Crystal record: Sn3SiGe3C3 (Cm)

Sn3SiGe3C3 was derived from Sn3Si4C3 (Cm; itself made from Si by substitution) by replacing 75% of the Si by Ge in an ordered pattern.

Structure relaxed by r2SCAN in a DFT program. Relaxed separately: the hybrid HSE06 and the machine-learned potential MACE-MPA-0.

Computing times, on virtual CPUs of a shared AMD EPYC server
Method | k-points | One run
r2SCAN | 9×6×9 | 3.5 min on 1 CPU
HSE06 | 9×6×9 | 95 s on 12 CPUs
MACE-MPA-0 | n/a | under 1 s on 1 CPU
One run is the wall time to compute the 10-atom cell from scratch, at fixed geometry with those k-points, plus any analysis of its bands, orbitals and charges, which differs between methods.

The formation energy's elemental references include diamond-cubic C. HSE06 tends to make a metal's bands too wide and its moments too large, so a GGA is often nearer to measurement. The density of states is a broadened average over interpolated bands, and can be 20% or more from the value at the Fermi level itself.

data_Sn3SiGe3C3
_symmetry_space_group_name_H-M 'Cm'
_symmetry_Int_Tables_number 8
_cell_length_a 20.751
_cell_length_b 3.398
_cell_length_c 5.139
_cell_angle_alpha 90
_cell_angle_beta 103.69
_cell_angle_gamma 90
loop_
_atom_site_label
_atom_site_fract_x
_atom_site_fract_y
_atom_site_fract_z
C1 0.4949 0 0.7876
C2 0.9132 0 0.1617
C3 0.0775 0 0.318
Ge1 0.4155 0 0.9437
Si1 0.3178 0 0.5853
Ge2 0.8282 0 0.2756
Ge3 0.5733 0 0.0956
Sn1 0.9968 0 0.5264
Sn2 0.6969 0 0.0113
Sn3 0.186 0 0.5448

Property | Method and value
Formation energy (eV/atom) | r2SCAN gives 0.562, HSE06 gives 0.607, MACE-MPA-0 gives 0.505
Volume per atom (Å³) | r2SCAN gives 17.60, HSE06 gives 17.40, MACE-MPA-0 gives 17.81
Bulk modulus (GPa) | MACE-MPA-0 gives 79
Density of states within 0.4 eV of E_F (states/eV per atom) | r2SCAN gives 0.19, HSE06 gives 0.16

It has no band gap in r2SCAN. It has none in HSE06 either.

At 0 K, r2SCAN finds no imaginary vibration at the zone centre, though MACE-MPA-0 finds it unstable, with imaginary vibration in a supercell of 80 atoms (down to 32i cm⁻¹). In r2SCAN it is unstable against its elements.